Crystal record: Pb4Hg2Se5Te (P-3m1)

Pb4Hg2Se5Te was modelled from Pb4Cd2Se5Te (P-3m1; itself made from PbSe by substitution) by replacing Cd by Hg.

Our DFT code relaxed the cell in r2SCAN, with our DFT code's soft PAW datasets, plane waves to 500 eV, Gaussian smearing of 0.1 eV. A copy was also relaxed with PBEsol (our DFT code) and r2SCAN+SOC (our DFT code).

Computing times, on virtual CPUs of a shared AMD EPYC server
Method | k-points | One run
r2SCAN (our DFT code) | 8×8×2 | 86 s on 1 CPU
r2SCAN (VASP) | 8×8×2 | not given
PBEsol (our DFT code) | 8×8×2 | 63 s on 1 CPU
r2SCAN+SOC (our DFT code) | 8×8×2 | 2.6 min on 4 CPUs
HSE06 (VASP) | 8×8×2 | not given
One run is the wall time to compute the 12-atom cell from scratch, at fixed geometry with those k-points, plus any analysis of its bands, orbitals and charges, which differs between methods. HSE06 (VASP) takes its exact exchange from every second k-point along each axis.

A machine-learned potential finds that this structure, once disturbed, distorts and gains at least 33 meV per atom. The density of states is a broadened average over interpolated bands, and can be 20% or more from the value at the Fermi level itself.

{"space_group": "P-3m1 (No. 164)", "abc_angstrom": [4.318, 4.318, 20.958], "angles": [90, 90, 120], "sites": [["Se", "2d", 0.6667, 0.3333, 0.3422], ["Se", "2d", 0.3333, 0.6667, 0.1718], ["Se", "1a", 0, 0, 0], ["Hg", "2d", 0.3333, 0.6667, 0.4182], ["Te", "1b", 0, 0, 0.5], ["Pb", "2c", 0, 0, 0.2587], ["Pb", "2d", 0.6667, 0.3333, 0.0862]]}

At 0 K, PBEsol finds no imaginary vibration at the zone centre, though the machine-learned potential MACE-MPA-0 finds it unstable against strain.

Property | r2SCAN | PBEsol | r2SCAN+SOC
Formation energy (eV/atom) | −0.478 | −0.383 | −0.411
Volume per atom (Å³) | 28.20 | 27.15 | 28.02
Bulk modulus (GPa) | n/a | 57 | n/a
Density of states within 0.4 eV of E_F (states/eV per atom) | 0.19 | 0.21 | 0.16
Shear modulus (GPa) | n/a | 19 | n/a
Debye temperature from elasticity (K) | n/a | 161 | n/a

It has no band gap in r2SCAN, and the states at the Fermi level are mainly Se p and Te p.